Relaxed structures: Y2Sc3N5

One point defect at a time was put into Y2Sc3N5: N vacancy (next to 3 Sc and 3 Y); Y-on-Sc antisite (site 1 of 2); Sc interstitial. The perfect cell has 30 atoms. Its lattice was held, and the atoms relaxed.

A neutral N vacancy (next to 3 Sc and 3 Y) in Y2Sc3N5 (C2/m), 30-atom cell, spin-polarized, relaxed in PBEsol (Quantum ESPRESSO):
29
Lattice="5.4256 -4.9193 -0.0109 5.4256 4.9193 -0.0109 -3.9599 0 7.0014" pbc="T T T"
N 5.421 -1.63 -0.001
N 5.425 1.64 0.007
N 5.421 4.91 -0.001
Y 3.962 -3.28 0.746
Y 3.976 -0.029 0.677
Y 3.976 3.308 0.677
N 2.401 -1.628 1.505
N 7.826 -0.012 1.494
Sc 6.411 1.64 2.135
Sc 6.346 -1.549 2.195
Sc 0.921 -0.091 2.206
N 4.971 -3.28 2.831
N 4.946 -0.002 2.842
N 4.946 3.282 2.842
Sc 3.427 -1.62 3.478
Sc 8.852 -0.019 3.467
Sc 3.499 1.64 3.582
N 1.951 -3.28 4.147
N 1.964 0.013 4.106
N 1.964 3.267 4.106
Sc 0.472 -1.64 4.842
Sc 5.898 0 4.831
Sc 0.482 1.64 4.809
N 4.488 -1.643 5.488
N -0.937 0.003 5.499
N 4.485 1.64 5.456
Y 2.927 -3.28 6.174
Y 2.953 -0.004 6.272
Y 2.953 3.283 6.272

A neutral Y-on-Sc antisite (site 1 of 2) in Y2Sc3N5 (C2/m), 30-atom cell, relaxed in PBEsol (Quantum ESPRESSO):
30
Lattice="5.4256 -4.9193 -0.0109 5.4256 4.9193 -0.0109 -3.9599 0 7.0014" pbc="T T T"
N 5.425 -1.641 -0.007
N 5.425 1.641 -0.007
N 0.023 0 0.073
Y 3.948 -3.271 0.74
Y 3.944 0 0.714
Y 3.948 3.271 0.74
N 2.402 -1.641 1.5
N 7.832 0 1.491
N 2.402 1.641 1.5
Sc 6.423 -1.65 2.132
Sc 6.423 1.65 2.132
Sc 0.993 0 2.154
N 4.945 -3.284 2.849
N 4.916 0 2.785
N 4.945 3.284 2.849
Sc 3.426 -1.645 3.484
Sc -1.95 0 3.489
Sc 3.426 1.645 3.484
N 1.987 -3.231 4.11
N 1.946 0 4.14
N 1.987 3.231 4.11
Sc 0.466 -1.618 4.823
Y 5.919 0 4.829
Sc 0.466 1.618 4.823
N 4.453 -1.683 5.503
N -0.94 0 5.473
N 4.453 1.683 5.503
Y 2.95 -3.273 6.267
Y 2.926 0 6.265
Y 2.95 3.273 6.267

A neutral Sc interstitial in Y2Sc3N5 (C2/m), 30-atom cell, relaxed in PBEsol (Quantum ESPRESSO):
31
Lattice="5.4256 -4.9193 -0.0109 5.4256 4.9193 -0.0109 -3.9599 0 7.0014" pbc="T T T"
N 5.433 -1.656 0.057
N 5.433 1.656 0.057
Y 4.011 -3.335 0.67
Y 4.011 3.335 0.67
Y 3.917 0 0.783
N 2.439 -1.699 1.5
N 7.864 0 1.525
N 2.439 1.699 1.5
Sc 6.416 -1.645 2.17
Sc 1.054 0 2.165
Sc 6.416 1.645 2.17
N 5.001 -3.335 2.831
N 5.064 0 2.81
N 5.001 3.335 2.831
Sc 3.414 -2.024 3.319
Sc 3.414 2.024 3.319
Sc -1.839 0 3.494
N 2.042 -3.314 4.14
N 2.042 3.314 4.14
N 1.979 0 4.178
Sc 3.996 0 4.459
Sc 0.538 -1.608 4.864
Sc 6.374 0 4.91
Sc 0.538 1.608 4.864
N 4.574 -1.651 5.457
N -0.836 0 5.523
N 4.574 1.651 5.457
Y 3.051 -3.245 6.292
Y 3.051 3.245 6.292
Y 2.808 0 6.603
N -3.827 0 6.986
